Crystal record: Mg2La3Sn (Cmmm)

This crystal was derived from Mg2La3In (Cmmm) by replacing In by Sn.

The geometry is from r2SCAN (our DFT code, 500 eV cutoff) under symmetry constraints. Values from PBEsol (our DFT code) follow a separate relaxation.

Computing times, on virtual CPUs of a shared AMD EPYC server
Method | k-points | One run
r2SCAN (our DFT code) | 7×7×10 | 59 s on 1 CPU
PBEsol (our DFT code) | 7×7×10 | 50 s on 1 CPU
HSE06 (our DFT code) | 6×6×8 | 2.1 min on 6 CPUs
HISS (our DFT code) | 6×6×8 | 2.4 min on 6 CPUs
One run is the wall time to compute the 6-atom cell from scratch, at fixed geometry with those k-points, plus any analysis of its bands, orbitals and charges, which differs between methods.

The plasma energy is the unscreened one, from the bands' slopes on the Fermi surface, which was sampled on a fine grid of its own, and not on the k-mesh. It is not the plasmon's energy, which is shifted by transitions between bands. Among metals that have been measured, Drude fits to optical data mostly come within 10% of such values for simple and noble metals. They are up to about 40% lower for transition metals and their compounds, and lower still for strongly correlated ones. The mean over directions is a root mean square. The product ρλ of resistivity and mean free path follows from the Fermi surface alone, which was sampled on a fine grid of its own, and not on the k-mesh. It assumes one mean free path λ for all electrons, and gives neither ρ nor λ by itself. The smaller it is, the less resistivity a thin film's or wire's surfaces add. As a guide to real films it is rough: among metals that have been measured, fits to resistivity against thickness match it for some, and are larger for most, at times tenfold. The mean over directions is a harmonic one.

{"space_group": "Cmmm (No. 65)", "abc_angstrom": [5.355, 16.181, 4.319], "angles": [90, 90, 90], "sites": [["Mg", "4j", 0, 0.1765, 0.5], ["Sn", "2c", 0, 0.5, 0.5], ["La", "2a", 0, 0, 0], ["La", "4i", 0, 0.3396, 0]]}

Formation energy (eV/atom): r2SCAN gives −0.396, PBEsol gives −0.353
Volume per atom (Å³): r2SCAN gives 31.19, PBEsol gives 29.50
Drude plasma energy (mean over directions), in eV: r2SCAN gives 2.75, PBEsol gives 2.91
Resistivity times mean free path, ρλ (mean over directions), in 10⁻¹⁶ Ω m²: r2SCAN gives 20.4, PBEsol gives 17.8

It has no band gap in r2SCAN, and the states at the Fermi level are mainly La d. It has none in HSE06 or HISS either. rSCAN in the program GPAW has no result, as it didn't converge within the allowed steps.

At 0 K, the machine-learned potential PET-OMat-S finds no imaginary vibration in a supercell of 12 atoms.